ReNi7 (P-6m2)

ReNi7 was modelled from WNi7 (P-6m2) by replacing W by Re.

VASP relaxed the cell in r2SCAN, with PBE PAW potentials (Ni, Re), a 500 eV cutoff, Gaussian smearing of 0.1 eV. That geometry also served for the hybrid HSE06 (VASP) and PBEsol+SOC (VASP). A copy was also relaxed with PBEsol (VASP).

Computing times, on virtual CPUs of a shared Intel Xeon server
Method | k-points | One run
r2SCAN (VASP) | 8×8×9 | not given
PBEsol (VASP) | 8×8×9 | not given
PBEsol+SOC (VASP) | 8×8×9 | not given
SCAN (GPAW) | 8×8×9 | 3.4 min on 8 CPUs
MS-B86bl (VASP) | 8×8×9 | not given
HSE06 (VASP) | 6×6×8 | not given
RPA@r2SCAN (VASP) | n/a | not given
One run is the wall time to compute the 8-atom cell from scratch, at fixed geometry with those k-points, plus any analysis of its bands, orbitals and charges, which differs between methods. HSE06 (VASP) takes its exact exchange from every second k-point along each axis. The RPA's time for a cell covers about twenty starts of its program, on the primitive cell and several k-meshes, which count as one run.

The properties listed below are for a state with no moment on Ni. Optical values are for the mean permittivity over polarisations, from direct transitions, broadened by 0.1 eV or more, and lack excitons, local fields and phonons. They have a k-mesh of their own (12×12×14), which can leave them a few per cent off. Free electrons have Gaussian fillings of 0.2 eV here, and an assumed damping of 0.1 eV. In tests on known metals, the reflectance of orange or red light was typically 5 points off, but up to 30 in coloured ones such as copper and gold. In tests on known crystals, the index and extinction at 193 nm were typically 0.1 off, and at times 0.6. HSE06 tends to make a metal's bands too wide and its moments too large, so a GGA is often nearer to measurement. The density of states is a broadened average over interpolated bands, and can be 20% or more from the value at the Fermi level itself.

data_ReNi7
_symmetry_space_group_name_H-M 'P-6m2'
_symmetry_Int_Tables_number 187
_cell_length_a 4.979
_cell_length_b 4.979
_cell_length_c 4.08
_cell_angle_alpha 90
_cell_angle_beta 90
_cell_angle_gamma 120
loop_
_atom_site_label
_atom_site_fract_x
_atom_site_fract_y
_atom_site_fract_z
Ni1 0 0 0.5
Ni2 0.1664 0.3329 0
Ni3 0.0013 0.5006 0.5
Re1 0.6667 0.3333 0

Property | r2SCAN | HSE06 | PBEsol | PBEsol+SOC
Formation energy (eV/atom) | 0.087 | n/a | 0.025 | n/a
Volume per atom (Å³) | 10.95 | n/a | 10.85 | n/a
Reflectance at 589 nm (%) | 69.5 | n/a | 69.2 | n/a
Refractive index at 589 nm | 3.37 | n/a | 3.35 | n/a
Extinction coefficient at 193 nm | 1.66 | n/a | 1.92 | n/a
Density of states at E_F (states/eV per atom) | 1.35 | 0.47 | 1.43 | 1.46

It has no band gap in r2SCAN, and the states at the Fermi level are mainly Ni d. It has none in HSE06 either.

At 0 K, the machine-learned potential PET-OMat-S finds no imaginary vibration in a supercell of 64 atoms. In r2SCAN it is unstable against its elements. The RPA's numerical error is about 5 meV per atom in a crystal with a clear gap and 15 in one without, or at times three times that, so it doesn't resolve smaller differences. Its formation energies count from magnetic elements whose own energies can be 0.1 to 0.2 eV per atom off. In RPA@r2SCAN (VASP), at the r2SCAN geometry, this crystal's formation energy from the elements is 0.082 eV/atom.